MgHg2S3 (I-4m2)

This crystal was built from MgZn2S3 (I-4m2; itself made from ZnS by substitution) by replacing Zn by Hg.

We optimised the atoms and lattice with plane-wave PBEsol in VASP, keeping the symmetry. We then ran the hybrid HSE06@PBE (GPAW) on the result.

Computing times, on virtual CPUs of a shared server
Method | k-points | One run
PBEsol (VASP) | 7×7×7 | not given
r2SCAN (VASP) | 7×7×7 | not given
HSE06@PBE (GPAW) | 4×4×4 | 15 min on 2 CPUs
One run is the wall time to compute the 6-atom cell from scratch, at fixed geometry with those k-points, plus any analysis of its bands, orbitals and charges, which differs between methods.

Spin-orbit coupling is left out of the properties listed below, though the crystal holds Hg. The formation energy's elemental references include the S8 molecule. For the thermal conductivity, force constants were fitted to randomly displaced supercells, with k-meshes of their own, for the phonons' Boltzmann equation with three-phonon, four-phonon and isotope scattering. The crystal is perfect, ordered and at its 0 K volume, and conduction by electrons is left out. With PBEsol, half of 51 measured crystals came within a fifth and nine in ten within a factor of 1.7, not counting the softest and most anharmonic, for which no value is given. Heat that tunnels between modes is added, by Wigner's formula. A random alloy can conduct several times less than an ordered one. A learned potential lacks long-range dipole forces, and is typically 10 to 25% from DFT.

{"space_group": "I-4m2 (No. 119)", "abc_angstrom": [4.132, 4.132, 17.179], "angles": [90, 90, 90], "sites": [["Mg", "2a", 0, 0, 0], ["S", "4f", 0.5, 0, 0.0766], ["S", "2c", 0, 0.5, 0.25], ["Hg", "4e", 0, 0, 0.3367]]}

Property | Method and value
Band gap (eV) | PBEsol gives 0.47, HSE06@PBE gives 1.46
Formation energy (eV/atom) | PBEsol gives −0.582
Volume per atom (Å³) | PBEsol gives 24.45
Mean lattice thermal conductivity at 300 K (W/(m K)) | PBEsol gives 1.57

In PBEsol the gap is direct; the valence edge is mainly S p and Hg d; the conduction edge is mainly Hg s and S s.

At 0 K, PBEsol finds no imaginary vibration at the zone centre.